Computed properties of Be2Si2NAs3 (C2)

This crystal was built from Be2Si2PAs3 (C2) by replacing P by N.

Method
VASP relaxed the cell in HSE06, with PBE PAW potentials (Be, N, Si, As), a 520 eV cutoff, Gaussian smearing of 0.02 eV, 25% exact exchange screened at 0.2 1/Å, and energies, forces and stresses corrected to twice the k-points along each axis by r2SCAN's change. A copy was also relaxed with r2SCAN (VASP) and the machine-learned potential SevenNet-l3i5.

Computing times, on virtual CPUs of a shared Intel Xeon server
Method | k-points | One run
HSE06 (VASP) | 3×3×3 | 5 min on 2 CPUs
r2SCAN (VASP) | 5×5×5 | 5.1 min on 1 CPU
DD-r2SCANH (VASP) | 3×3×3 | 2.6 min on 2 CPUs
HSE06+BSE (VASP) | 6×6×6 | 27 min on 16 CPUs
SevenNet-l3i5 | n/a | under 1 s on 1 CPU
One run is the wall time to compute the 8-atom cell from scratch, at fixed geometry with those k-points, plus any analysis of its bands, orbitals and charges, which differs between methods. One run of DD-r2SCANH (VASP) leaves out the run for its permittivity. Semilocal runs correct the energies, forces and stresses of HSE06 (VASP) for a coarse k-mesh, and a single run's time leaves them out. The time of a method with +BSE in its name includes its semilocal bands and screening, but not the run whose gap it borrows.

Optical values are for the mean permittivity over polarisations, from direct transitions, broadened by 0.1 eV or more, and lack excitons, local fields and phonons. They have a k-mesh of their own (8×8×8), which can leave them a few per cent off. For HSE06 they come from its own bands, often on a coarser mesh. The onset of absorption is not the band gap. In tests on known crystals, it was typically 23% too low in PBEsol and 8% too low in r2SCAN, but 9% too high with the hybrid HSE06. In tests on transparent crystals, the index at 589 nm was typically 11% too high in PBEsol and 6% too high in r2SCAN, and 3 or 4% off with the hybrid HSE06. The HSE06 k-mesh is coarse, which can put its gap about 0.05 eV off.

Properties
Property | HSE06 | r2SCAN | SevenNet-l3i5
Band gap (eV) | 1.42 | 1.09 | n/a
Formation energy (eV/atom) | −0.379 | −0.385 | −0.321
Volume per atom (Å³) | 15.45 | 15.63 | 15.87
Onset of strong absorption (10 per μm), in eV | 2.98 | 2.55 | n/a
Reflectance at 589 nm (%) | 28.3 | 32.4 | n/a
Refractive index at 589 nm | 3.28 | 3.64 | n/a

In HSE06 the gap is indirect. PBEsol in the program VASP disagrees on the band gap, giving 0.62 eV.

Stability
At 0 K, SevenNet-l3i5 finds no imaginary vibration in a supercell of 64 atoms.

Structure
The crystal is monoclinic (C2). Its primitive cell in JSON:
{"lattice_angstrom": [[5.4939, -2.5166, -0.0363], [5.4939, 2.5166, -0.0363], [-2.2194, 0.0, 4.485]], "species": ["Be", "Be", "Si", "Si", "N", "As", "As", "As"], "fractional": [[0.1456, 0.0659, 0.802], [0.9341, 0.8544, 0.198], [0.5577, 0.6678, 0.4023], [0.3322, 0.4423, 0.5977], [0.2475, 0.7525, 0.5], [0.7442, 0.2558, 0.0], [0.9886, 0.5094, 0.7744], [0.4906, 0.0114, 0.2256]]}